Cubic Ba3SrAu from first principles

The starting structure is a calculated one from the Alexandria database (agm002607349).

r2SCAN: meta-GGA DFT (our DFT code), gave the structure
PBEsol: plane-wave DFT (our DFT code), relaxed for itself

Computing times, on virtual CPUs of a shared Intel Xeon server
Method | k-points | One run
r2SCAN (our DFT code) | 6×6×6 | 44 s on 1 CPU
PBEsol (our DFT code) | 6×6×6 | 41 s on 1 CPU
MS2 (GPAW) | 6×6×6 | not given
HSE06 (our DFT code) | 5×5×5 | 70 s on 4 CPUs
HISS (our DFT code) | 5×5×5 | 85 s on 4 CPUs
One run is the wall time to compute the 5-atom cell from scratch, at fixed geometry with those k-points, plus any analysis of its bands, orbitals and charges, which differs between methods.

The plasma energy is the unscreened one, from the bands' slopes on the Fermi surface, which was sampled on a fine grid of its own, and not on the k-mesh. It is not the plasmon's energy, which is shifted by transitions between bands. Among metals that have been measured, Drude fits to optical data mostly come within 10% of such values for simple and noble metals. They are up to about 40% lower for transition metals and their compounds, and lower still for strongly correlated ones. Spin-orbit coupling can matter with Au: in tests on metals with 5d elements, it lowered the plasma energy by 5% typically and 17% at most. The resistivity is only the part that phonons cause in a perfect, ordered crystal, by the Boltzmann equation with harmonic phonons and no thermal expansion. In tests, half of 74 compounds measured 1.1 to 2 times r2SCAN's value, or 1.2 to 2.1 times PBEsol's, in part from their defects. A quarter measured more, carbides often several times as much, and a few about a third less than was computed. Spin-orbit coupling is left out, and can matter with Au: in tests with Ta, W, Re, Ir and Pt, leaving it out put the resistivity 4 to 36% low.

Property | r2SCAN | PBEsol
Formation energy (eV/atom) | −0.338 | −0.285
Volume per atom (Å³) | 55.52 | 51.71
Resistivity from phonons at 300 K (mean over directions), in μΩ cm | 37.8 | 35.3
Drude plasma energy (mean over directions), in eV | 2.37 | 2.46

It has no band gap in r2SCAN, and the states at the Fermi level are mainly Ba d and Ba s. It has none in HSE06 or HISS either. Local-orbital PBEsol in the program SIESTA disagrees on the formation energy, giving −0.153 eV/atom.

At 0 K, r2SCAN finds no imaginary vibration in a supercell of 40 atoms.

{"space_group": "Pm-3m (No. 221)", "abc_angstrom": [6.523, 6.523, 6.523], "angles": [90, 90, 90], "sites": [["Sr", "1a", 0, 0, 0], ["Ba", "3c", 0, 0.5, 0.5], ["Au", "1b", 0.5, 0.5, 0.5]]}